Hf2TaSi6 (C222)

Hf2TaSi6 was derived from Hf2MoSi6 (C222; itself made from Ti2WSi6 by substitution) by replacing Mo by Ta.

Method
r2SCAN: meta-GGA DFT (our DFT code), gave the structure
PBEsol: plane-wave DFT (our DFT code), relaxed for itself

Computing times, on virtual CPUs of a shared AMD EPYC server
Method | k-points | One run
r2SCAN (our DFT code) | 7×7×5 | 76 s on 1 CPU
PBEsol (our DFT code) | 7×7×5 | 46 s on 1 CPU
rMS-RPBEl (VASP) | 7×7×5 | not given
rSCAN (GPAW) | 7×7×5 | not given
HSE06 (our DFT code) | 7×7×5 | 93 s on 4 CPUs
HISS (our DFT code) | 7×7×5 | 94 s on 4 CPUs
One run is the wall time to compute the 9-atom cell from scratch, at fixed geometry with those k-points, plus any analysis of its bands, orbitals and charges, which differs between methods.

The resistivity is only the part that phonons cause in a perfect, ordered crystal, by the Boltzmann equation with harmonic phonons and no thermal expansion. In tests, half of 74 compounds measured 1.1 to 2 times r2SCAN's value, or 1.2 to 2.1 times PBEsol's, in part from their defects. A quarter measured more, carbides often several times as much, and a few about a third less than was computed. Spin-orbit coupling is left out, and can matter with Hf or Ta: in tests with Ta, W, Re, Ir and Pt, leaving it out put the resistivity 4 to 36% low. The mean over directions is the inverse of the mean conductivity, and is near a polycrystal's value.

Structure
{"space_group": "C222 (No. 21)", "abc_angstrom": [4.859, 8.472, 6.733], "angles": [90, 90, 90], "sites": [["Si", "4g", 0, 0.1615, 0], ["Si", "8l", 0.2371, 0.0779, 0.67], ["Ta", "2b", 0, 0.5, 0], ["Hf", "4k", 0.25, 0.25, 0.3336]]}

Properties
Property | Method and value
Formation energy (eV/atom) | r2SCAN gives −0.466, PBEsol gives −0.600
Volume per atom (Å³) | r2SCAN gives 15.40, PBEsol gives 15.21
Resistivity from phonons at 300 K (mean over directions), in μΩ cm | r2SCAN gives 13.7, PBEsol gives 13.4
Bulk modulus (GPa) | PBEsol gives 164

It has no band gap in r2SCAN, and the states at the Fermi level are mainly Hf d, Si p and Ta d. It has none in HSE06 or HISS either.

Stability
At 0 K, r2SCAN finds no imaginary vibration in a supercell of 162 atoms.